Relaxed structures: PdP2

Films of PdP2 with (100) faces were cut to different thicknesses. Each has the bulk's composition, and bare surfaces. The in-plane lattice was held at the bulk's, and all atoms relaxed.

The (100) surface of PdP2 (C2/c), 5.9 Å film, relaxed in r2SCAN (VASP):
12
Lattice="5.8589 0 0 0 5.8806 0 0 0 16.702" pbc="T T F"
P 2.232 1.077 6.86
P 3.627 4.017 6.86
Pd 4.365 1.869 7.071
Pd 1.494 4.809 7.071
P 0.718 2.617 7.244
P 5.141 5.557 7.244
P 0.718 2.57 9.458
P 5.141 5.51 9.458
Pd 1.494 0.377 9.631
Pd 4.365 3.317 9.631
P 3.627 1.169 9.842
P 2.232 4.11 9.842

The (100) surface of PdP2 (C2/c), 5.9 Å film, relaxed in PBE (VASP):
12
Lattice="5.8886 0 0 0 5.9093 0 0 0 16.702" pbc="T T F"
P 2.245 1.075 6.863
P 3.644 4.03 6.863
Pd 4.387 1.872 7.074
Pd 1.501 4.827 7.074
P 0.718 2.629 7.238
P 5.171 5.584 7.238
P 0.718 2.582 9.464
P 5.171 5.537 9.464
Pd 1.501 0.385 9.628
Pd 4.387 3.34 9.628
P 3.644 1.182 9.839
P 2.245 4.137 9.839

The (100) surface of PdP2 (C2/c), 8.8 Å film, relaxed in r2SCAN (VASP):
18
Lattice="5.8589 0 0 0 5.8806 0 0 0 19.65" pbc="T T F"
P 2.249 1.09 6.837
P 3.61 4.031 6.837
Pd 4.393 1.891 6.963
Pd 1.466 4.831 6.963
P 0.75 2.642 7.259
P 5.109 5.583 7.259
P 0.728 2.417 9.45
P 5.13 5.357 9.45
Pd 1.465 0.214 9.825
Pd 4.394 3.155 9.825
P 3.658 0.952 10.2
P 2.201 3.893 10.2
P 3.679 0.727 12.391
P 2.179 3.667 12.391
Pd 1.463 1.478 12.687
Pd 4.396 4.419 12.687
P 5.179 2.279 12.813
P 0.68 5.219 12.813

The (100) surface of PdP2 (C2/c), 8.8 Å film, relaxed in PBE (VASP):
18
Lattice="5.8886 0 0 0 5.9093 0 0 0 19.65" pbc="T T F"
P 2.263 1.102 6.827
P 3.626 4.057 6.827
Pd 4.417 1.908 6.953
Pd 1.472 4.863 6.953
P 0.752 2.666 7.243
P 5.137 5.621 7.243
P 0.731 2.425 9.447
P 5.158 5.38 9.447
Pd 1.472 0.216 9.825
Pd 4.416 3.17 9.825
P 3.675 0.96 10.203
P 2.213 3.915 10.203
P 3.696 0.72 12.407
P 2.193 3.674 12.407
Pd 1.472 1.478 12.697
Pd 4.416 4.432 12.697
P 5.207 2.284 12.823
P 0.681 5.238 12.823

The (100) surface of PdP2 (C2/c), 11.8 Å film, relaxed in r2SCAN (VASP):
24
Lattice="5.8589 0 0 0 5.8806 0 0 0 22.598" pbc="T T F"
P 2.248 1.152 6.821
P 3.61 4.092 6.821
Pd 4.386 1.951 6.964
Pd 1.472 4.892 6.964
P 0.745 2.697 7.267
P 5.114 5.638 7.267
P 0.716 2.473 9.46
P 5.143 5.413 9.46
Pd 1.481 0.283 9.832
Pd 4.378 3.223 9.832
P 3.679 1.009 10.219
P 2.18 3.949 10.219
P 3.679 0.543 12.379
P 2.18 3.483 12.379
Pd 1.481 1.269 12.766
Pd 4.378 4.21 12.766
P 5.143 2.019 13.138
P 0.716 4.96 13.138
P 5.114 1.795 15.331
P 0.745 4.735 15.331
Pd 1.472 2.541 15.634
Pd 4.386 5.481 15.634
P 2.248 0.4 15.777
P 3.61 3.341 15.777

The (100) surface of PdP2 (C2/c), 11.8 Å film, relaxed in PBE (VASP):
24
Lattice="5.8886 0 0 0 5.9093 0 0 0 22.598" pbc="T T F"
P 2.264 1.146 6.836
P 3.625 4.101 6.836
Pd 4.41 1.953 6.973
Pd 1.479 4.908 6.973
P 0.745 2.708 7.253
P 5.143 5.662 7.253
P 0.713 2.483 9.458
P 5.175 5.437 9.458
Pd 1.492 0.286 9.821
Pd 4.397 3.241 9.821
P 3.694 1.02 10.211
P 2.194 3.975 10.211
P 3.694 0.54 12.387
P 2.194 3.494 12.387
Pd 1.492 1.273 12.777
Pd 4.397 4.228 12.777
P 5.175 2.032 13.14
P 0.713 4.986 13.14
P 5.143 1.807 15.345
P 0.745 4.761 15.345
Pd 1.479 2.561 15.625
Pd 4.41 5.516 15.625
P 2.264 0.413 15.762
P 3.625 3.368 15.762
